Relaxed structures: Ga8Te3Se3S2

In Ga8Te3Se3S2, one Ga atom in 16 (site 4 of 8) was replaced by Cd or Sn. All runs used one cell of 32 atoms, in which the atoms and the lattice relaxed.

Ga8Te3Se3S2 (Cm), relaxed in r2SCAN+D3(BJ) (our DFT code):
{"group": "Cm", "cell": {"a": 33.553, "b": 3.842, "c": 6.617, "beta": 99.59}, "sites": [["Ga", "2a", 0.0914, 0.5, 0.2572], ["Ga", "2a", 0.0915, 0, 0.7658], ["Ga", "2a", 0.1646, 0, 0.811], ["Ga", "2a", 0.1648, 0.5, 0.332], ["Ga", "2a", 0.3342, 0, 0.6789], ["Ga", "2a", 0.3346, 0.5, 0.174], ["Ga", "2a", 0.4077, 0, 0.7324], ["Ga", "2a", 0.408, 0.5, 0.2454], ["S", "2a", 0.1937, 0, 0.5139], ["S", "2a", 0.3062, 0, 0.9853], ["Se", "2a", 0.0578, 0.5, 0.8998], ["Se", "2a", 0.3, 0.5, 0.4821], ["Se", "2a", 0.4419, 0.5, 0.6016], ["Te", "2a", 0.05, 0, 0.3921], ["Te", "2a", 0.2056, 0.5, 0.0216], ["Te", "2a", 0.4488, 0, 0.1069]]}

Ga8Te3Se3S2 (started in Cm), relaxed in LDA (CP2K):
32
Lattice="-1.16 3.8105 6.4567 1.1602 3.8105 -6.4567 -16.4649 -1.9057 -0.2017" pbc="T T T"
Ga -4.509 3.811 -5.401
Ga -2.151 3.81 -4.915
Te -14.155 1.905 -4.102
Se -6.042 3.81 -3.43
S -9.469 1.905 -3.26
Se -1.421 3.81 -2.599
Ga -5.112 1.905 -2.142
Ga -5.112 5.716 -2.142
Ga -2.729 1.905 -1.772
Ga -2.729 5.715 -1.772
Ga -13.187 1.905 -1.672
Ga -10.805 1.905 -1.358
Se -14.479 0 -0.818
Se -14.478 3.81 -0.818
S -6.416 1.905 -0.174
S -6.416 5.716 -0.174
Te -9.671 -0.001 0.021
Te -9.671 3.81 0.021
Te -1.775 1.905 0.663
Te -1.775 5.716 0.663
Ga -5.669 3.811 1.056
Ga -13.756 0 1.505
Ga -13.756 3.81 1.505
Ga -3.311 3.81 1.542
Ga -11.401 0 2.012
Ga -11.401 3.811 2.012
Te -15.315 1.905 2.355
Se -7.202 3.81 3.027
S -10.63 1.905 3.197
Se -2.581 3.81 3.858
Ga -14.347 1.905 4.785
Ga -11.965 1.905 5.099

Cd substituting for Ga (site 4 of 8) in Ga8Te3Se3S2 (Cm), 1 in 16, relaxed in r2SCAN+D3(BJ) (our DFT code):
32
Lattice="-1.2008 3.8783 6.5647 1.1948 3.877 -6.565 -16.4993 -1.9266 -0.1141" pbc="T T T"
Cd -4.526 3.88 -5.506
Ga -2.032 3.882 -4.955
Ga -10.238 3.889 -4.427
Te -14.149 1.949 -4.076
Se -6.098 3.877 -3.39
S -9.51 1.948 -3.23
Se -1.366 3.88 -2.598
Ga -5.145 2.006 -2.157
Ga -5.148 5.748 -2.156
Ga -2.716 1.965 -1.784
Ga -2.719 5.792 -1.784
Ga -13.223 1.95 -1.608
Ga -10.815 1.952 -1.289
Se -14.492 0.009 -0.74
Se -14.5 3.886 -0.741
S -6.455 2.059 -0.245
S -6.455 5.699 -0.243
Te -9.721 0.012 0.104
Te -9.726 3.89 0.113
Te -1.747 1.959 0.675
Te -1.753 5.806 0.677
Ga -5.691 3.878 0.985
Ga -3.31 3.88 1.55
Ga -13.811 0.012 1.614
Ga -13.821 3.886 1.614
Ga -11.444 3.888 2.138
Te -15.354 1.946 2.487
Se -7.1 3.877 3.097
S -10.706 1.953 3.336
Se -2.677 3.88 3.913
Ga -14.424 1.947 4.955
Ga -12.014 1.948 5.275

Cd substituting for Ga (site 4 of 8) in Ga8Te3Se3S2 (Cm), 1 in 16, relaxed in rVV10 (our DFT code):
32
Lattice="-1.2065 3.964 6.7128 1.202 3.9625 -6.7127 -16.5024 -1.9723 -0.1013" pbc="T T T"
Ga -2.031 3.968 -5.076
Ga -10.209 3.974 -4.522
Te -14.2 1.991 -4.142
Se -6.158 3.962 -3.452
S -9.465 1.989 -3.297
Se -1.308 3.964 -2.667
Ga -5.17 2.044 -2.202
Ga -5.172 5.879 -2.201
Ga -2.686 2.008 -1.825
Ga -2.688 5.918 -1.824
Ga -13.244 1.992 -1.627
Ga -10.784 1.995 -1.309
Se -14.545 0.008 -0.737
Se -14.554 3.969 -0.736
S -6.489 2.106 -0.238
S -6.488 5.822 -0.236
Te -9.667 0.009 0.107
Te -9.672 3.974 0.121
Te -1.695 1.995 0.683
Te -1.701 5.939 0.686
Ga -5.703 3.963 1.021
Cd -5.773 0.002 1.095
Ga -3.273 3.964 1.586
Ga -13.843 0.011 1.67
Ga -13.853 3.97 1.671
Ga -11.424 3.972 2.191
Te -15.415 1.987 2.568
Se -7.171 3.961 3.171
S -10.666 1.994 3.417
Se -2.619 3.964 4
Ga -14.452 1.987 5.082
Ga -11.99 1.988 5.402

Cd substituting for Ga (site 4 of 8) in Ga8Te3Se3S2 (Cm), 1 in 16, relaxed in LDA (CP2K):
32
Lattice="-1.1628 3.8454 6.5128 1.1586 3.8433 -6.5123 -16.1695 -1.9136 -0.1465" pbc="T T T"
Cd -4.467 3.845 -5.453
Ga -2.01 3.848 -4.94
Ga -10.015 3.854 -4.417
Te -13.917 1.93 -4.058
Se -6.043 3.842 -3.37
S -9.268 1.929 -3.232
Se -1.305 3.845 -2.601
Ga -5.07 1.984 -2.145
Ga -5.072 5.7 -2.144
Ga -2.659 1.949 -1.787
Ga -2.66 5.737 -1.785
Ga -12.969 1.932 -1.613
Ga -10.579 1.935 -1.309
Se -14.239 0.007 -0.747
Se -14.249 3.85 -0.747
S -6.379 2.037 -0.242
S -6.378 5.653 -0.24
Te -9.472 0.009 0.069
Te -9.475 3.854 0.082
Te -1.668 1.938 0.65
Te -1.673 5.758 0.653
Ga -5.59 3.844 0.977
Ga -3.228 3.845 1.517
Ga -13.535 0.01 1.589
Ga -13.545 3.85 1.589
Ga -11.184 3.853 2.096
Te -15.086 1.928 2.452
Se -7.006 3.842 3.063
S -10.426 1.934 3.281
Se -2.581 3.845 3.864
Ga -14.132 1.927 4.897
Ga -11.74 1.929 5.201

Sn substituting for Ga (site 4 of 8) in Ga8Te3Se3S2 (Cm), 1 in 16, relaxed in r2SCAN+D3(BJ) (our DFT code):
32
Lattice="-1.2059 3.8921 6.5196 1.1979 3.9024 -6.5272 -16.7853 -1.9319 -0.1553" pbc="T T T"
Ga -2.056 3.891 -4.861
Ga -10.463 3.916 -4.399
Te -14.381 1.969 -4.063
Se -6.126 3.901 -3.528
S -9.722 1.969 -3.209
Se -1.405 3.889 -2.511
Ga -5.16 2.013 -2.255
Ga -5.17 5.797 -2.233
Ga -2.768 1.949 -1.778
Ga -2.769 5.828 -1.768
Ga -13.445 1.962 -1.601
Ga -11.04 1.97 -1.28
Se -14.717 0.011 -0.748
Se -14.719 3.909 -0.746
S -6.604 2.248 -0.414
S -6.584 5.62 -0.342
Te -9.934 0.018 0.103
Te -9.956 3.916 0.122
Te -1.819 1.954 0.68
Te -1.817 5.823 0.69
Sn -5.807 0.04 0.787
Ga -5.741 3.9 0.983
Ga -3.377 3.886 1.545
Ga -14.038 0.012 1.604
Ga -14.055 3.906 1.611
Ga -11.682 3.91 2.131
Te -15.586 1.952 2.462
Se -7.235 3.889 3.037
S -10.921 1.961 3.315
Se -2.713 3.883 3.897
Ga -14.645 1.956 4.922
Ga -12.241 1.955 5.243

Sn substituting for Ga (site 4 of 8) in Ga8Te3Se3S2 (Cm), 1 in 16, relaxed in rVV10 (our DFT code):
32
Lattice="-1.2278 3.9874 6.6828 1.2272 3.992 -6.6857 -16.7227 -1.9938 -0.0826" pbc="T T T"
Ga -1.951 3.987 -4.997
Ga -10.364 3.992 -4.459
Te -14.366 2.003 -4.119
Se -6.173 3.985 -3.543
S -9.618 1.996 -3.24
Se -1.334 3.984 -2.586
Ga -5.165 2.036 -2.266
Ga -5.172 5.947 -2.26
Ga -2.713 1.996 -1.81
Ga -2.714 5.977 -1.806
Ga -13.421 1.994 -1.597
Ga -10.964 2.001 -1.27
Se -14.729 -0.002 -0.723
Se -14.723 3.992 -0.716
S -6.587 2.24 -0.317
S -6.591 5.758 -0.298
Te -9.84 0.003 0.139
Te -9.862 3.99 0.163
Te -1.749 2.028 0.705
Te -1.742 5.945 0.711
Sn -5.826 0.01 0.903
Ga -5.752 3.994 1.077
Ga -3.337 3.989 1.629
Ga -14.02 0 1.684
Ga -14.034 3.988 1.697
Ga -11.611 3.99 2.234
Te -15.592 1.988 2.573
Se -7.311 3.99 3.147
S -10.846 1.996 3.445
Se -2.633 3.986 4.026
Ga -14.643 1.994 5.091
Ga -12.187 1.99 5.416

Sn substituting for Ga (site 4 of 8) in Ga8Te3Se3S2 (Cm), 1 in 16, relaxed in LDA (CP2K):
32
Lattice="-1.1838 3.8708 6.4708 1.1807 3.8619 -6.4661 -16.4169 -1.9271 -0.1395" pbc="T T T"
Ga -1.966 3.863 -4.868
Ga -10.198 3.866 -4.35
Te -14.109 1.936 -4.036
Se -6.047 3.86 -3.465
S -9.439 1.934 -3.178
Se -1.358 3.871 -2.53
Ga -5.075 1.957 -2.195
Ga -5.083 5.773 -2.194
Ga -2.692 1.935 -1.774
Ga -2.696 5.808 -1.767
Ga -13.167 1.934 -1.588
Ga -10.779 1.937 -1.276
Se -14.45 0 -0.746
Se -14.443 3.871 -0.738
S -6.464 2.151 -0.286
S -6.478 5.584 -0.284
Te -9.664 0.003 0.097
Te -9.683 3.865 0.119
Te -1.738 1.973 0.672
Te -1.726 5.774 0.676
Sn -5.679 -0.006 0.85
Ga -5.641 3.872 1.063
Ga -13.737 0.003 1.587
Ga -13.747 3.871 1.601
Ga -3.291 3.878 1.575
Ga -11.394 3.871 2.13
Te -15.288 1.933 2.437
Se -7.185 3.877 3.039
S -10.626 1.937 3.295
Se -2.572 3.878 3.896
Ga -14.346 1.943 4.883
Ga -11.96 1.936 5.2
